Relaxed structures: Ca2SSe

A uniaxial stress strained Ca2SSe along [0001]. Positive strain is tensile. Indices refer to the conventional cell of the ordered crystal (R-3m). On the cubic axes of the simpler crystal in which S and Se aren't told apart, [0001] is of the type <111>. The atoms and the rest of the lattice relaxed, so that the only stress is the imposed one.

Ca2SSe (R-3m), relaxed in MS-PBEl (VASP):
{"group": "R-3m", "cell": {"a": 4.162, "c": 20.414}, "sites": [["Ca", "6c", 0, 0, 0.2471], ["S", "3b", 0, 0, 0.5], ["Se", "3a", 0, 0, 0]]}

Ca2SSe (R-3m), relaxed in LDA (SIESTA):
{"group": "R-3m", "cell": {"a": 4.013, "c": 19.692}, "sites": [["Ca", "6c", 0, 0, 0.2469], ["S", "3b", 0, 0, 0.5], ["Se", "3a", 0, 0, 0]]}

Ca2SSe (R-3m), -1.5% uniaxial strain along [0001], relaxed in r2SCAN (VASP):
{"group": "R-3m", "cell": {"a": 4.133, "c": 19.882}, "sites": [["Ca", "6c", 0, 0, 0.2471], ["S", "3b", 0, 0, 0.5], ["Se", "3a", 0, 0, 0]]}

Ca2SSe (R-3m), -1.5% uniaxial strain along [0001], relaxed in PBEsol (Quantum ESPRESSO):
{"group": "R-3m", "cell": {"a": 4.081, "c": 19.634}, "sites": [["Ca", "6c", 0, 0, 0.2469], ["S", "3b", 0, 0, 0.5], ["Se", "3a", 0, 0, 0]]}

Ca2SSe (R-3m), -1.5% uniaxial strain along [0001], relaxed in MS-PBEl (VASP):
{"group": "R-3m", "cell": {"a": 4.178, "c": 20.108}, "sites": [["Ca", "6c", 0, 0, 0.2471], ["S", "3b", 0, 0, 0.5], ["Se", "3a", 0, 0, 0]]}

Ca2SSe (R-3m), -1.5% uniaxial strain along [0001], relaxed in LDA (SIESTA):
{"group": "R-3m", "cell": {"a": 4.031, "c": 19.397}, "sites": [["Ca", "6c", 0, 0, 0.2469], ["S", "3b", 0, 0, 0.5], ["Se", "3a", 0, 0, 0]]}

Ca2SSe (R-3m), -0.75% uniaxial strain along [0001], relaxed in r2SCAN (VASP):
{"group": "R-3m", "cell": {"a": 4.124, "c": 20.034}, "sites": [["Ca", "6c", 0, 0, 0.2471], ["S", "3b", 0, 0, 0.5], ["Se", "3a", 0, 0, 0]]}

Ca2SSe (R-3m), -0.75% uniaxial strain along [0001], relaxed in PBEsol (Quantum ESPRESSO):
{"group": "R-3m", "cell": {"a": 4.072, "c": 19.784}, "sites": [["Ca", "6c", 0, 0, 0.2469], ["S", "3b", 0, 0, 0.5], ["Se", "3a", 0, 0, 0]]}

Ca2SSe (R-3m), -0.75% uniaxial strain along [0001], relaxed in MS-PBEl (VASP):
{"group": "R-3m", "cell": {"a": 4.17, "c": 20.261}, "sites": [["Ca", "6c", 0, 0, 0.2472], ["S", "3b", 0, 0, 0.5], ["Se", "3a", 0, 0, 0]]}

Ca2SSe (R-3m), -0.75% uniaxial strain along [0001], relaxed in LDA (SIESTA):
{"group": "R-3m", "cell": {"a": 4.022, "c": 19.544}, "sites": [["Ca", "6c", 0, 0, 0.2469], ["S", "3b", 0, 0, 0.5], ["Se", "3a", 0, 0, 0]]}

Ca2SSe (R-3m), +0.75% uniaxial strain along [0001], relaxed in r2SCAN (VASP):
{"group": "R-3m", "cell": {"a": 4.108, "c": 20.337}, "sites": [["Ca", "6c", 0, 0, 0.2471], ["S", "3b", 0, 0, 0.5], ["Se", "3a", 0, 0, 0]]}

Ca2SSe (R-3m), +0.75% uniaxial strain along [0001], relaxed in PBEsol (Quantum ESPRESSO):
{"group": "R-3m", "cell": {"a": 4.055, "c": 20.083}, "sites": [["Ca", "6c", 0, 0, 0.2469], ["S", "3b", 0, 0, 0.5], ["Se", "3a", 0, 0, 0]]}

Ca2SSe (R-3m), +0.75% uniaxial strain along [0001], relaxed in MS-PBEl (VASP):
{"group": "R-3m", "cell": {"a": 4.155, "c": 20.567}, "sites": [["Ca", "6c", 0, 0, 0.2471], ["S", "3b", 0, 0, 0.5], ["Se", "3a", 0, 0, 0]]}

Ca2SSe (R-3m), +0.75% uniaxial strain along [0001], relaxed in LDA (SIESTA):
{"group": "R-3m", "cell": {"a": 4.005, "c": 19.84}, "sites": [["Ca", "6c", 0, 0, 0.2469], ["S", "3b", 0, 0, 0.5], ["Se", "3a", 0, 0, 0]]}

Ca2SSe (R-3m), +1.5% uniaxial strain along [0001], relaxed in r2SCAN (VASP):
{"group": "R-3m", "cell": {"a": 4.101, "c": 20.488}, "sites": [["Ca", "6c", 0, 0, 0.2471], ["S", "3b", 0, 0, 0.5], ["Se", "3a", 0, 0, 0]]}

Ca2SSe (R-3m), +1.5% uniaxial strain along [0001], relaxed in PBEsol (Quantum ESPRESSO):
{"group": "R-3m", "cell": {"a": 4.047, "c": 20.232}, "sites": [["Ca", "6c", 0, 0, 0.247], ["S", "3b", 0, 0, 0.5], ["Se", "3a", 0, 0, 0]]}

Ca2SSe (R-3m), +1.5% uniaxial strain along [0001], relaxed in MS-PBEl (VASP):
{"group": "R-3m", "cell": {"a": 4.148, "c": 20.72}, "sites": [["Ca", "6c", 0, 0, 0.2471], ["S", "3b", 0, 0, 0.5], ["Se", "3a", 0, 0, 0]]}

Ca2SSe (R-3m), +1.5% uniaxial strain along [0001], relaxed in LDA (SIESTA):
{"group": "R-3m", "cell": {"a": 3.996, "c": 19.987}, "sites": [["Ca", "6c", 0, 0, 0.2469], ["S", "3b", 0, 0, 0.5], ["Se", "3a", 0, 0, 0]]}

Ca2SSe (R-3m), +1.5% uniaxial strain along [0001], other dimensions held, relaxed in r2SCAN (VASP):
{"group": "R-3m", "cell": {"a": 4.116, "c": 20.488}, "sites": [["Ca", "6c", 0, 0, 0.2471], ["S", "3b", 0, 0, 0.5], ["Se", "3a", 0, 0, 0]]}

Ca2SSe (R-3m), +1.5% uniaxial strain along [0001], other dimensions held, relaxed in PBEsol (Quantum ESPRESSO):
{"group": "R-3m", "cell": {"a": 4.064, "c": 20.232}, "sites": [["Ca", "6c", 0, 0, 0.247], ["S", "3b", 0, 0, 0.5], ["Se", "3a", 0, 0, 0]]}

Ca2SSe (R-3m), +1.5% uniaxial strain along [0001], other dimensions held, relaxed in MS-PBEl (VASP):
{"group": "R-3m", "cell": {"a": 4.163, "c": 20.72}, "sites": [["Ca", "6c", 0, 0, 0.2471], ["S", "3b", 0, 0, 0.5], ["Se", "3a", 0, 0, 0]]}

Ca2SSe (R-3m), +1.5% uniaxial strain along [0001], other dimensions held, relaxed in LDA (SIESTA):
{"group": "R-3m", "cell": {"a": 4.013, "c": 19.987}, "sites": [["Ca", "6c", 0, 0, 0.2469], ["S", "3b", 0, 0, 0.5], ["Se", "3a", 0, 0, 0]]}
